Ti2TaSn (P42/mmc)

This crystal was modelled from Ti2VSn (P42/mmc) by replacing V by Ta.

Method
Our DFT code relaxed the cell in r2SCAN, with our DFT code's soft PAW datasets, plane waves to 500 eV, Gaussian smearing of 0.1 eV. That geometry also served for the hybrid HSE06 (our DFT code). A copy was also relaxed with PBEsol (our DFT code) and the machine-learned potential PET-OMat-S.

Computing times, on virtual CPUs of a shared AMD EPYC server
Method | k-points | One run
r2SCAN (our DFT code) | 7×5×5 | 1.7 min on 1 CPU
r2SCAN (VASP) | 7×5×5 | not given
PBEsol (our DFT code) | 7×5×5 | 51 s on 1 CPU
r2SCAN+rVV10 (our DFT code) | 7×5×5 | 57 s on 1 CPU
TM (VASP) | 7×5×5 | not given
HSE06 (our DFT code) | 7×5×5 | 71 s on 12 CPUs
PET-OMat-S | n/a | under 1 s on 1 CPU
One run is the wall time to compute the 16-atom cell from scratch, at fixed geometry with those k-points, plus any analysis of its bands, orbitals and charges, which differs between methods.

HSE06 tends to make a metal's bands too wide and its moments too large, so a GGA is often nearer to measurement. The density of states is a broadened average over interpolated bands, and can be 20% or more from the value at the Fermi level itself.

Structure
data_Ti2TaSn
_symmetry_space_group_name_H-M 'P42/mmc'
_symmetry_Int_Tables_number 131
_cell_length_a 5.229
_cell_length_b 5.229
_cell_length_c 5.297
_cell_angle_alpha 90
_cell_angle_beta 90
_cell_angle_gamma 90
loop_
_atom_site_label
_atom_site_fract_x
_atom_site_fract_y
_atom_site_fract_z
Ti1 0.2528 0 0
Ta1 0.5 0.5 0.25
Sn1 0 0.5 0

Properties
Property | Method and value
Formation energy (eV/atom) | r2SCAN gives −0.212, PBEsol gives −0.237, PET-OMat-S gives −0.201
Volume per atom (Å³) | r2SCAN gives 18.10, PBEsol gives 17.66, PET-OMat-S gives 18.34
Density of states within 0.4 eV of E_F (states/eV per atom) | r2SCAN gives 1.33, HSE06 gives 1.13, PBEsol gives 1.39

It has no band gap in r2SCAN, and the states at the Fermi level are mainly Ti d and Ta d. It has none in HSE06 either.

Stability
At 0 K, PBEsol finds it unstable against strain.